Computed properties of Ge3Pb5O8 (Imm2)

Ge3Pb5O8 was derived from Cd3Sn5O8 (Imm2; itself made from SnO by substitution) by replacing Sn by Pb, then replacing Cd by Ge.

The geometry is from PBEsol (VASP, 520 eV cutoff) under symmetry constraints. Single-point runs followed with the hybrid HSE06 (VASP). Values from the machine-learned potential SevenNet-0 follow a separate relaxation.

Computing times, on virtual CPUs of a shared server
Method | k-points | One run
PBEsol (VASP) | 5×5×5 | 3.1 min on 8 CPUs
r2SCAN (VASP) | 5×5×5 | 13 min on 2 CPUs
HSE06 (VASP) | 3×3×3 | 10 min on 16 CPUs
SevenNet-0 | n/a | under 1 s on 1 CPU
One run is the wall time to compute the 16-atom cell from scratch, at fixed geometry with those k-points, plus any analysis of its bands, orbitals and charges, which differs between methods.

The cell's proportions changed by 25% as it relaxed. A machine-learned potential finds that this structure, once disturbed, distorts and gains at least 33 meV per atom. The HSE06 k-mesh misses a band edge, which was reached by a step of 0.13 eV along the PBEsol bands. Spin-orbit coupling is left out of the properties listed below, though the crystal holds Pb.

Property | PBEsol | HSE06 | SevenNet-0
Band gap (eV) | 0.76 | 1.40 | n/a
Formation energy (eV/atom) | −1.160 | n/a | −1.189
Volume per atom (Å³) | 17.75 | n/a | 20.80
Harmonic-mean electron mass (m_e) | 0.353 | n/a | n/a

In PBEsol the gap is indirect; the valence edge is mainly O p and Ge s.

At 0 K, SevenNet-0 finds it unstable, with imaginary vibration in a supercell of 64 atoms (down to 45i cm⁻¹).

The crystal is orthorhombic, Imm2 (No. 44), with a = 5.346 Å, b = 5.436 Å, c = 19.547 Å. Its sites are O 8e (0.249, 0.230, 0.2520), 8e (0.259, 0.261, 0.4948); Ge 2a (0, 0, 0.9484), 2b (1/2, 0, 0.3004), 2a (0, 0, 0.2048); Pb 2b (0, 1/2, 0.3185), 2a (0, 0, 0.4311), 2b (0, 1/2, 0.0596), 2a (0, 0, 0.6891), 2b (1/2, 0, 0.0608).